Cd2B2SiO7 (P-421m)

This crystal was built from Ca2B2SiO7 (P-421m) by replacing Ca by Cd.

How was it computed?
Structure relaxed by r2SCAN in the program VASP. Also run on that structure: the hybrid HSE06 (VASP). Relaxed separately: PBEsol (VASP).

Computing times, on virtual CPUs of a shared Intel Xeon server
Method | k-points | One run
r2SCAN (VASP) | 3×3×5 | 4.2 min on 4 CPUs
PBEsol (VASP) | 3×3×5 | 3.9 min on 1 CPU
SCAN (VASP) | 3×3×5 | 11 min on 1 CPU
DD-r2SCANH (VASP) | 2×2×3 | 4.2 min on 12 CPUs
HSE06 (VASP) | 2×2×3 | 3.6 min on 12 CPUs
HSE06+BSE (VASP) | 3×3×5 | 24 min on 16 CPUs
One run is the wall time to compute the 24-atom cell from scratch, at fixed geometry with those k-points, plus any analysis of its bands, orbitals and charges, which differs between methods. One run of DD-r2SCANH (VASP) leaves out the run for its permittivity. The time of a method with +BSE in its name includes its semilocal bands and screening, but not the run whose gap it borrows.

Where are the atoms?
data_Cd2B2SiO7
_symmetry_space_group_name_H-M 'P-421m'
_symmetry_Int_Tables_number 113
_cell_length_a 7.084
_cell_length_b 7.084
_cell_length_c 4.781
_cell_angle_alpha 90
_cell_angle_beta 90
_cell_angle_gamma 90
loop_
_atom_site_label
_atom_site_fract_x
_atom_site_fract_y
_atom_site_fract_z
B1 0.1352 0.3648 0.0369
O1 0 0.5 0.1536
O2 0.6457 0.1457 0.2559
O3 0.0826 0.1762 0.1841
Si1 0 0 0
Cd1 0.3423 0.1577 0.4886

Cd has 8 O at 2.32 to 2.59 Å; Si has 4 O at 1.64 Å; B has 4 O at 1.40 to 1.56 Å.

What is known of its stability?
At 0 K, the machine-learned potential SevenNet-0 finds no imaginary vibration in a supercell of 48 atoms.

What does the calculation predict?
Band gap (eV): r2SCAN gives 3.74, HSE06 gives 4.88, PBEsol gives 3.03
Formation energy (eV/atom): r2SCAN gives −2.327, PBEsol gives −2.175
Volume per atom (Å³): r2SCAN gives 10.00, PBEsol gives 9.97
Harmonic-mean electron mass (m_e): r2SCAN gives 0.400, PBEsol gives 0.383

In r2SCAN the gap is indirect; the valence edge is mainly O p; the conduction edge is mainly Cd s and O s. The hybrid DD-r2SCANH in the program VASP disagrees on the band gap, giving 6.23 eV. Excitons were added by the Bethe-Salpeter equation (HSE06+BSE, in VASP), on PBEsol bands moved rigidly to the gap of HSE06. The equation's k-mesh and limited bands can put its refractive index 5% off, or 10% near the absorption edge. HSE06's gap is often 1 to 3 eV too narrow in a wide-gap crystal, and about 1 eV in a thin film, which puts the excitons too low by as much, and an index up to 15% too high. In HSE06+BSE, the mean refractive index at 589 nm is 1.91.